Relaxed structures: TiBiFe2O6

Shear strain was applied to TiBiFe2O6 between [11-20] and [0001]. The strain is the decrease of the right angle between them, in hundredths of a radian. Indices refer to the conventional cell of the ordered crystal (R3). Only the atoms relaxed in the strained cells.

TiBiFe2O6 (R3), spin-polarized, not the ground state, relaxed in PBE (VASP):
{"group": "R3", "cell": {"a": 5.356, "c": 14.479}, "sites": [["Bi", "3a", 0, 0, 0.5018], ["Fe", "3a", 0, 0, 0.2259], ["Fe", "3a", 0, 0, 0.7199], ["O", "9b", 0.0089, 0.338, 0.6209], ["O", "9b", 0.0777, 0.7134, 0.7771], ["Ti", "3a", 0, 0, 0.0122]]}

TiBiFe2O6 (R3), +1.12% shear strain between [11-20] and [0001], spin-polarized, not the ground state, relaxed in PBE (VASP):
10
Lattice="2.651 -4.811 -1.5462 -0.027 -4.826 3.0923 -2.7051 -4.841 -1.5462" pbc="T T T"
O -1.218 -6.434 -1.766
O 0.81 -8.989 -1.574
O 2.081 -6.412 -0.144
Fe -0.067 -10.423 0
O -1.836 -8.999 0.044
Bi -0.036 -7.265 0.003
Fe -0.022 -3.271 0.003
Ti 0.004 -0.177 0.001
O 0.875 -8.979 1.526
O -0.969 -6.43 1.907

TiBiFe2O6 (R3), +2.25% shear strain between [11-20] and [0001], spin-polarized, not the ground state, relaxed in PBE (VASP):
10
Lattice="2.6237 -4.7959 -1.5462 -0.0543 -4.826 3.0923 -2.7323 -4.8562 -1.5462" pbc="T T T"
O -1.253 -6.442 -1.771
O 0.761 -8.996 -1.574
O 2.039 -6.392 -0.141
Fe -0.126 -10.424 0
O -1.894 -9.006 0.045
Bi -0.067 -7.263 0.003
Fe -0.043 -3.27 0.006
Ti 0.009 -0.176 0.003
O 0.82 -8.968 1.517
O -1.003 -6.443 1.912

TiBiFe2O6 (R3), +3.38% shear strain between [11-20] and [0001], spin-polarized, not the ground state, relaxed in PBE (VASP):
10
Lattice="2.5965 -4.7808 -1.5462 -0.0816 -4.826 3.0923 -2.7596 -4.8713 -1.5462" pbc="T T T"
O -1.289 -6.452 -1.777
O 0.71 -9 -1.577
O 2 -6.374 -0.138
Fe -0.187 -10.422 0.001
O -1.95 -9.015 0.046
Bi -0.098 -7.26 0.004
Fe -0.063 -3.267 0.011
Ti 0.013 -0.175 0.004
O 0.764 -8.96 1.508
O -1.038 -6.455 1.917
